Relaxed structures: TiAl

In TiAl, every Ti atom was replaced by Co, Cu or Ta. Each began in the structure of TiAl, and the atoms and the lattice relaxed within its symmetry.

CuAl (P4/mmm), relaxed in PBEsol (our DFT code):
{"group": "P4/mmm", "cell": {"a": 2.848, "c": 3.195}, "sites": [["Al", "1a", 0, 0, 0], ["Cu", "1d", 0.5, 0.5, 0.5]]}

CoAl (P4/mmm), held on the lattice of TiAl, spin-polarized, relaxed in PBEsol (our DFT code):
{"group": "P4/mmm", "cell": {"a": 2.794, "c": 4.041}, "sites": [["Al", "1a", 0, 0, 0], ["Co", "1d", 0.5, 0.5, 0.5]]}

CoAl (P4/mmm), held on the lattice of TiAl, spin-polarized, relaxed in PBE (VASP):
{"group": "P4/mmm", "cell": {"a": 2.821, "c": 4.076}, "sites": [["Al", "1a", 0, 0, 0], ["Co", "1d", 0.5, 0.5, 0.5]]}
